Crystal record: SrCaSb4O12 (P-31m)

This crystal was derived from BaCaSb4O12 (P-31m; itself made from CaSb2O6 by substitution) by replacing Ba by Sr.

Method
VASP relaxed the cell in PBEsol, with PBE PAW potentials (O, Ca_sv, Sr_sv, Sb), a 520 eV cutoff, Gaussian smearing of 0.02 eV. That geometry also served for the hybrid HSE06@PBE (GPAW). A copy was also relaxed with the machine-learned potential MACE-MPA-0.

Computing times, on virtual CPUs of a shared server
Method | k-points | One run
PBEsol (VASP) | 5×5×2 | not given
r2SCAN (VASP) | 5×5×2 | not given
HSE06@PBE (GPAW) | 3×3×1 | 2.9 min on 4 CPUs
MACE-MPA-0 | n/a | under 1 s on 1 CPU
One run is the wall time to compute the 18-atom cell from scratch, at fixed geometry with those k-points, plus any analysis of its bands, orbitals and charges, which differs between methods.

The HSE06@PBE k-mesh misses a band edge, which was reached by a step of 0.13 eV along the PBEsol bands.

Properties
Band gap (eV): PBEsol gives 2.86, HSE06@PBE gives 4.66
Formation energy (eV/atom): PBEsol gives −2.013, MACE-MPA-0 gives −2.098
Volume per atom (Å³): PBEsol gives 13.99, MACE-MPA-0 gives 14.47
Bulk modulus (GPa): MACE-MPA-0 gives 94
Harmonic-mean electron mass (m_e): PBEsol gives 0.396

In PBEsol the gap is indirect; the valence edge is mainly O p; the conduction edge is mainly Sb s, O p and O s.

Stability
At 0 K, MACE-MPA-0 finds no imaginary vibration in a supercell of 72 atoms.

Structure
The crystal is trigonal (P-31m). Its primitive cell in POSCAR format:
SrCaSb4O12
1.0
-5.2876 0 0
2.6438 -4.5792 0
0 0 10.399
O Ca Sb Sr
12 1 4 1
Direct
0.3662 0.3662 0.3645
0.6338 0 0.3645
0 0.6338 0.3645
0.3775 0 0.151
0 0.3775 0.151
0.6225 0.6225 0.151
0.3775 0.3775 0.849
0.6225 0 0.849
0 0.6225 0.849
0.3662 0 0.6355
0 0.3662 0.6355
0.6338 0.6338 0.6355
0 0 0.5
0.3333 0.6667 0.2588
0.6667 0.3333 0.2588
0.3333 0.6667 0.7412
0.6667 0.3333 0.7412
0 0 0